Relaxed structures: TiRhAl5

One point defect at a time was put into TiRhAl5: Al vacancy (12-fold site); Ti vacancy; Rh vacancy. The perfect cell has 28 atoms. Its lattice was held, and the atoms relaxed.

TiRhAl5 (P4/mmm), relaxed in PBEsol:
{"group": "P4/mmm", "cell": {"a": 4.11, "c": 6.576}, "sites": [["Al", "1c", 0.5, 0.5, 0], ["Al", "4i", 0, 0.5, 0.2891], ["Rh", "1b", 0, 0, 0.5], ["Ti", "1a", 0, 0, 0]]}

A neutral Al vacancy (12-fold site) in TiRhAl5 (P4/mmm), 28-atom cell, relaxed in r2SCAN:
{"group": "I4/mmm", "cell": {"a": 8.238, "c": 13.178}, "sites": [["Al", "2b", 0, 0, 0.5], ["Al", "4c", 0, 0.5, 0], ["Al", "16n", 0, 0.2435, 0.1399], ["Al", "16n", 0, 0.2524, 0.3526], ["Rh", "8f", 0.25, 0.25, 0.25], ["Ti", "8h", 0.2415, 0.2415, 0.5]]}

A neutral Al vacancy (12-fold site) in TiRhAl5 (P4/mmm), 28-atom cell, relaxed in PBEsol:
{"group": "I4/mmm", "cell": {"a": 8.22, "c": 13.151}, "sites": [["Al", "2a", 0, 0, 0], ["Al", "4c", 0, 0.5, 0], ["Al", "16n", 0, 0.2422, 0.361], ["Al", "16n", 0, 0.2527, 0.1474], ["Rh", "8f", 0.25, 0.25, 0.25], ["Ti", "8h", 0.2407, 0.2407, 0]]}

A neutral Ti vacancy in TiRhAl5 (P4/mmm), 28-atom cell, relaxed in r2SCAN:
{"group": "I4/mmm", "cell": {"a": 8.238, "c": 13.178}, "sites": [["Al", "8h", 0.2482, 0.2482, 0.5], ["Al", "16n", 0, 0.2479, 0.1418], ["Al", "16n", 0, 0.2508, 0.3544], ["Rh", "4d", 0, 0.5, 0.25], ["Rh", "4e", 0, 0, 0.2496], ["Ti", "2b", 0, 0, 0.5], ["Ti", "4c", 0, 0.5, 0]]}

A neutral Ti vacancy in TiRhAl5 (P4/mmm), 28-atom cell, relaxed in PBEsol:
{"group": "I4/mmm", "cell": {"a": 8.22, "c": 13.151}, "sites": [["Al", "8h", 0.2481, 0.2481, 0.5], ["Al", "16n", 0, 0.2479, 0.1416], ["Al", "16n", 0, 0.2507, 0.3545], ["Rh", "4d", 0, 0.5, 0.25], ["Rh", "4e", 0, 0, 0.2498], ["Ti", "2b", 0, 0, 0.5], ["Ti", "4c", 0, 0.5, 0]]}

A neutral Rh vacancy in TiRhAl5 (P4/mmm), 28-atom cell, relaxed in r2SCAN:
{"group": "I4/mmm", "cell": {"a": 8.238, "c": 13.178}, "sites": [["Al", "8f", 0.25, 0.25, 0.25], ["Al", "16n", 0, 0.2421, 0.1031], ["Al", "16n", 0, 0.2512, 0.3943], ["Rh", "2b", 0, 0, 0.5], ["Rh", "4c", 0, 0.5, 0], ["Ti", "4d", 0, 0.5, 0.25], ["Ti", "4e", 0, 0, 0.2508]]}

A neutral Rh vacancy in TiRhAl5 (P4/mmm), 28-atom cell, relaxed in PBEsol:
{"group": "I4/mmm", "cell": {"a": 8.22, "c": 13.151}, "sites": [["Al", "8f", 0.25, 0.25, 0.25], ["Al", "16n", 0, 0.2414, 0.103], ["Al", "16n", 0, 0.2514, 0.3941], ["Rh", "2b", 0, 0, 0.5], ["Rh", "4c", 0, 0.5, 0], ["Ti", "4d", 0, 0.5, 0.25], ["Ti", "4e", 0, 0, 0.251]]}
